Crystal record: K2WOCl5 (I4mm)

This crystal was derived from Rb2WOCl5 (I4mm) by replacing Rb by K.

How was it computed?
We optimised the atoms and lattice with plane-wave r2SCAN in our DFT code, keeping the symmetry. For comparison we relaxed it with the hybrid HSE06 (our DFT code), PBEsol (our DFT code) and the machine-learned potential MACE-MPA-0.

Computing times, on virtual CPUs of a shared Intel Xeon server
Method | k-points | One run
r2SCAN (our DFT code) | 7×7×7 | 4 min on 1 CPU
PBEsol (our DFT code) | 7×7×7 | 2.6 min on 1 CPU
v2-sregTM (VASP) | 7×7×7 | not given
r2SCAN (our DFT code, second run) | 7×7×7 | 3.1 min on 1 CPU
HSEsol (our DFT code) | 7×7×7 | 2.7 min on 8 CPUs
HSE06 (our DFT code) | 7×7×7 | 2.8 min on 8 CPUs
MACE-MPA-0 | n/a | under 1 s on 1 CPU
One run is the wall time to compute the 9-atom cell from scratch, at fixed geometry with those k-points, plus any analysis of its bands, orbitals and charges, which differs between methods.

A machine-learned potential finds that this structure, once disturbed, distorts and gains at least 15 meV per atom. HSE06 tends to make a metal's bands too wide and its moments too large, so a GGA is often nearer to measurement. The density of states is a broadened average over interpolated bands, and can be 20% or more from the value at the Fermi level itself.

What does the calculation predict?
Property | Method and value
Formation energy (eV/atom) | r2SCAN gives −1.776, HSE06 gives −1.601, PBEsol gives −1.602
Volume per atom (Å³) | r2SCAN gives 25.47, HSE06 gives 26.59, PBEsol gives 24.85, MACE-MPA-0 gives 28.87
Density of states at E_F (states/eV per atom) | r2SCAN gives 0.42, HSE06 gives 0.40, PBEsol gives 0.39
Highest phonon at Γ (cm⁻¹) | r2SCAN gives 969, PBEsol gives 949, MACE-MPA-0 gives 848

It has no band gap in r2SCAN, and the states at the Fermi level are mainly W d. It has none in HSEsol or HSE06 either.

What is known of its stability?
At 0 K, r2SCAN finds it unstable, with imaginary vibration at the zone centre (down to 44i cm⁻¹).

Where are the atoms?
The crystal is tetragonal (I4mm). Its primitive cell in extended XYZ format, in Å:
9
Lattice="4.8164 -3.4493 3.4493 4.8164 3.4493 -3.4493 -4.8164 3.4493 3.4493" pbc="T T T"
O 9.138 0 0
Cl 4.895 0 0
Cl 7.202 -1.679 1.679
Cl 7.202 1.679 1.679
Cl 7.202 1.679 -1.679
Cl 2.386 1.771 1.771
K 4.804 3.449 0
K 4.804 0 3.449
W 7.432 0 0